MnPSiO (Pmc21)

The starting structure is a calculated one from the Open Quantum Materials Database.

How was it computed?
VASP relaxed the cell in PBEsol, with PBE PAW potentials (O, Si, P, Mn_pv), a 520 eV cutoff, Gaussian smearing of 0.1 eV. That geometry also served for the hybrid HSE06 (VASP). A copy was also relaxed with the machine-learned potential PET-OMat-S and r2SCAN (VASP).

Computing times, on virtual CPUs of a shared AMD EPYC server
Method | k-points | One run
PBEsol (VASP) | 11×5×9 | not given
r2SCAN (VASP) | 11×5×9 | not given
HSE06 (VASP) | 6×3×5 | not given
PET-OMat-S | n/a | under 1 s on 1 CPU
PBEsol+DMFT (w2dynamics) | 10×8×4 | 5.5 min on 8 CPUs
One run is the wall time to compute the 8-atom cell from scratch, at fixed geometry with those k-points, plus any analysis of its bands, orbitals and charges, which differs between methods. DMFT's k-points and times are for primitive cells, which can have fewer atoms, and one run covers its bands and all the iterations of its loop.

A machine-learned potential finds that this structure, once disturbed, distorts and gains at least 36 meV per atom. The formation energy's elemental references include antiferromagnetic fcc Mn and orthorhombic P. The density of states is a broadened average over interpolated bands, and can be 20% or more from the value at the Fermi level itself. Bulk MnPSiO was computed with parallel spins. At its relaxed geometry under PBEsol, one antiparallel start ends within 15 meV per magnetic atom, so the true order is left open.

What does the calculation predict?
Method | Formation energy (eV/atom) | Spin moment per atom (μB) | Volume per atom (Å³) | Density of states at E_F (states/eV per atom)
PBEsol | −0.830 | 0.92 | 15.30 | 0.33
HSE06 | n/a | 1.04 | n/a | n/a
PET-OMat-S | n/a | n/a | 17.44 | n/a
r2SCAN | −1.044 | 1.03 | 16.20 | 0.29

It has no band gap in PBEsol, and the states at the Fermi level are mainly Mn d. Dynamical mean-field theory (PBEsol+DMFT in w2dynamics; U = 6.8 eV and J = 0.76 eV on Mn d; a static U of 8 eV on O p and 2 eV on P p) describes the paramagnet at 600 K. Such results depend on U and J, and some true Mott insulators stay metals. The paramagnet is a bad metal with frozen moments, and no quasiparticles at the Fermi level. It has unscreened d moments of up to 3.7 μB.

What is known of its stability?
At 0 K, PET-OMat-S finds it unstable, with imaginary vibration at the zone centre (down to 56i cm⁻¹).

Where are the atoms?
{"space_group": "Pmc21 (No. 26)", "abc_angstrom": [3.466, 7.928, 4.455], "angles": [90, 90, 90], "sites": [["O", "2b", 0.5, 0.5678, 0.4368], ["Si", "2b", 0.5, 0.6261, 0.0804], ["P", "2a", 0, 0.2041, 0.4895], ["Mn", "2a", 0, 0.094, 0.9934]]}